Relaxed structures: CoC4N2H4Cl2

Sheets with different numbers of (010) layers were taken from layered CoC4N2H4Cl2, stacked as in the bulk. Each sheet stands free in vacuum, and its atoms and in-plane lattice relaxed.

CoC4N2H4Cl2 (Cmmm), spin-polarized, relaxed in r2SCAN+rVV10:
{"group": "Cmmm", "cell": {"a": 7.006, "b": 12.031, "c": 3.472}, "sites": [["C", "8p", 0.0987, 0.4054, 0], ["Cl", "4j", 0, 0.1419, 0.5], ["Co", "2a", 0, 0, 0], ["H", "8p", 0.1777, 0.3283, 0], ["N", "4g", 0.1989, 0.5, 0]]}

A sheet of CoC4N2H4Cl2 (Cmmm), 1 layer, spin-polarized, relaxed in r2SCAN+rVV10:
13
Lattice="3.4943 0 0 0 6.9903 0 0 0 17.1696" pbc="T T F"
H 0 2.234 6.524
H 0 4.756 6.524
Cl 1.747 0 6.894
C 0 2.803 7.444
C 0 4.187 7.444
Co 0 0 8.585
N 0 2.104 8.585
N 0 4.886 8.585
C 0 2.803 9.725
C 0 4.187 9.725
Cl 1.747 0 10.275
H 0 2.234 10.646
H 0 4.756 10.646

A sheet of CoC4N2H4Cl2 (Cmmm), 1 layer, spin-polarized, relaxed in rVV10 (doubtful):
13
Lattice="3.5923 0 0 0 6.6633 0 0 0 17.1696" pbc="T T F"
H 0 2.077 6.504
H 0 4.587 6.504
Cl 1.796 0 6.934
C 0 2.638 7.432
C 0 4.025 7.432
Co 0 0 8.585
N 0 1.925 8.585
N 0 4.738 8.585
C 0 2.638 9.738
C 0 4.025 9.738
Cl 1.796 0 10.235
H 0 2.077 10.665
H 0 4.587 10.665

A sheet of CoC4N2H4Cl2 (Cmmm), 2 layers, spin-polarized, relaxed in r2SCAN+rVV10:
26
Lattice="3.4835 0 0 0 7.0001 0 0 0 23.1971" pbc="T T F"
H 0 2.24 6.524
H 0 4.76 6.524
Cl 1.742 0 6.906
C 0 2.808 7.445
C 0 4.192 7.445
Co 0 0 8.589
N 0 2.108 8.586
N 0 4.892 8.586
C 0 2.808 9.724
C 0 4.192 9.724
Cl 1.742 0 10.304
H 0 2.254 10.651
H 0 4.746 10.651
H 0 1.246 12.546
H 0 5.754 12.546
Cl 1.742 3.5 12.893
C 0 0.692 13.474
C 0 6.308 13.474
N 0 1.392 14.611
Co 0 3.5 14.608
N 0 5.608 14.611
C 0 0.692 15.752
C 0 6.308 15.752
Cl 1.742 3.5 16.291
H 0 1.26 16.673
H 0 5.74 16.673

A sheet of CoC4N2H4Cl2 (Cmmm), 2 layers, spin-polarized, relaxed in rVV10 (doubtful):
26
Lattice="3.5761 0 0 0 6.6764 0 0 0 23.1971" pbc="T T F"
H 0 2.084 6.495
H 0 4.592 6.495
Cl 1.788 0 6.943
C 0 2.645 7.423
C 0 4.031 7.423
Co 0 0 8.581
N 0 1.93 8.577
N 0 4.746 8.577
C 0 2.645 9.726
C 0 4.032 9.726
Cl 1.788 0 10.259
H 0 2.098 10.66
H 0 4.578 10.66
H 0 1.24 12.537
H 0 5.436 12.537
Cl 1.788 3.338 12.938
C 0 0.693 13.471
C 0 5.983 13.471
N 0 1.408 14.62
Co 0 3.338 14.616
N 0 5.268 14.62
C 0 0.693 15.774
C 0 5.983 15.774
Cl 1.788 3.338 16.254
H 0 1.254 16.702
H 0 5.422 16.702

A sheet of CoC4N2H4Cl2 (Cmmm), 3 layers, spin-polarized, relaxed in r2SCAN+rVV10:
39
Lattice="3.479 0 0 0 7.0025 0 0 0 29.2247" pbc="T T F"
H 0 2.242 6.523
H 0 4.761 6.523
Cl 1.739 0 6.904
C 0 2.809 7.444
C 0 4.193 7.444
Co 0 0 8.589
N 0 2.109 8.586
N 0 4.894 8.586
C 0 2.809 9.723
C 0 4.194 9.723
Cl 1.739 0 10.303
H 0 2.255 10.65
H 0 4.747 10.65
H 0 1.245 12.546
H 0 5.758 12.546
Cl 1.739 3.501 12.906
C 0 0.692 13.474
C 0 6.311 13.474
N 0 1.393 14.612
Co 0 3.501 14.612
N 0 5.609 14.612
C 0 0.692 15.751
C 0 6.311 15.751
Cl 1.739 3.501 16.319
H 0 1.245 16.678
H 0 5.758 16.678
H 0 2.255 18.574
H 0 4.747 18.574
Cl 1.739 0 18.921
C 0 2.809 19.502
C 0 4.194 19.502
Co 0 0 20.636
N 0 2.109 20.639
N 0 4.894 20.639
C 0 2.809 21.78
C 0 4.193 21.78
Cl 1.739 0 22.321
H 0 2.242 22.701
H 0 4.761 22.701

A sheet of CoC4N2H4Cl2 (Cmmm), 3 layers, spin-polarized, relaxed in rVV10 (doubtful):
39
Lattice="3.5712 0 0 0 6.6804 0 0 0 29.2247" pbc="T T F"
H 0 2.086 6.495
H 0 4.594 6.495
Cl 1.786 0 6.941
C 0 2.647 7.423
C 0 4.034 7.423
Co 0 0 8.581
N 0 1.932 8.577
N 0 4.749 8.577
C 0 2.647 9.726
C 0 4.034 9.726
Cl 1.786 0 10.259
H 0 2.1 10.661
H 0 4.58 10.661
H 0 1.239 12.528
H 0 5.441 12.528
Cl 1.786 3.34 12.95
C 0 0.693 13.462
C 0 5.987 13.462
N 0 1.409 14.612
Co 0 3.34 14.612
N 0 5.272 14.612
C 0 0.693 15.763
C 0 5.987 15.763
Cl 1.786 3.34 16.275
H 0 1.239 16.697
H 0 5.441 16.697
H 0 2.1 18.564
H 0 4.58 18.564
Cl 1.786 0 18.966
C 0 2.647 19.499
C 0 4.034 19.499
Co 0 0 20.644
N 0 1.932 20.648
N 0 4.749 20.648
C 0 2.647 21.801
C 0 4.034 21.801
Cl 1.786 0 22.283
H 0 2.086 22.73
H 0 4.594 22.73
